Relaxed structures: In6AsSb5

In In6AsSb5, every In atom was replaced by Al or Ga. Each began in the structure of In6AsSb5, and the atoms and the lattice relaxed within its symmetry.

Al6AsSb5 (Cm), relaxed in PBE+D3 (CP2K):
{"group": "Cm", "cell": {"a": 18.822, "b": 4.335, "c": 8.67, "beta": 103.31}, "sites": [["Al", "2a", 0.0023, 0, 0.9982], ["Al", "2a", 0.1703, 0.5, 0.3484], ["Al", "2a", 0.1715, 0.5, 0.8225], ["Al", "2a", 0.3247, 0, 0.6634], ["Al", "2a", 0.3338, 0, 0.1657], ["Al", "2a", 0.4977, 0.5, 0.5021], ["As", "2a", 0.2503, 0.5, 0.6252], ["Sb", "2a", 0.0842, 0, 0.2972], ["Sb", "2a", 0.0868, 0, 0.7885], ["Sb", "2a", 0.2494, 0.5, 0.1247], ["Sb", "2a", 0.413, 0, 0.4615], ["Sb", "2a", 0.416, 0, 0.9528]]}

Ga6AsSb5 (Cm), held on the lattice of In6AsSb5, relaxed in r2SCAN (VASP):
{"group": "Cm", "cell": {"a": 19.931, "b": 4.591, "c": 9.188, "beta": 103.33}, "sites": [["As", "2a", 0.2511, 0, 0.3753], ["Ga", "2a", 0.0013, 0, 0.4984], ["Ga", "2a", 0.1663, 0.5, 0.8334], ["Ga", "2a", 0.1735, 0.5, 0.337], ["Ga", "2a", 0.3296, 0, 0.1773], ["Ga", "2a", 0.3302, 0, 0.6525], ["Ga", "2a", 0.4985, 0.5, 0.0014], ["Sb", "2a", 0.0842, 0.5, 0.0441], ["Sb", "2a", 0.0858, 0.5, 0.5409], ["Sb", "2a", 0.2494, 0, 0.8751], ["Sb", "2a", 0.4143, 0.5, 0.2118], ["Sb", "2a", 0.4156, 0.5, 0.7029]]}

Ga6AsSb5 (Cm), held on the lattice of In6AsSb5, relaxed in PBEsol (VASP):
{"group": "Cm", "cell": {"a": 19.803, "b": 4.57, "c": 9.145, "beta": 103.35}, "sites": [["As", "2a", 0.2491, 0.5, 0.6248], ["Ga", "2a", 0.0015, 0, 0.9987], ["Ga", "2a", 0.1698, 0.5, 0.3474], ["Ga", "2a", 0.1704, 0.5, 0.8228], ["Ga", "2a", 0.3265, 0, 0.6632], ["Ga", "2a", 0.3337, 0, 0.1665], ["Ga", "2a", 0.4986, 0.5, 0.5016], ["Sb", "2a", 0.0844, 0, 0.2969], ["Sb", "2a", 0.0857, 0, 0.7885], ["Sb", "2a", 0.2504, 0.5, 0.1248], ["Sb", "2a", 0.4142, 0, 0.4592], ["Sb", "2a", 0.4159, 0, 0.9558]]}

Ga6AsSb5 (Cm), held on the lattice of In6AsSb5, relaxed in PBE+D3 (CP2K):
{"group": "Cm", "cell": {"a": 20.036, "b": 4.626, "c": 9.255, "beta": 103.35}, "sites": [["As", "2a", 0.2506, 0, 0.374], ["Ga", "2a", 0.0017, 0, 0.4971], ["Ga", "2a", 0.1669, 0.5, 0.8363], ["Ga", "2a", 0.1735, 0.5, 0.3371], ["Ga", "2a", 0.3296, 0, 0.1768], ["Ga", "2a", 0.3298, 0, 0.6499], ["Ga", "2a", 0.4983, 0.5, 0.0026], ["Sb", "2a", 0.084, 0.5, 0.0452], ["Sb", "2a", 0.0863, 0.5, 0.5419], ["Sb", "2a", 0.2498, 0, 0.8751], ["Sb", "2a", 0.4141, 0.5, 0.2116], ["Sb", "2a", 0.4155, 0.5, 0.7024]]}
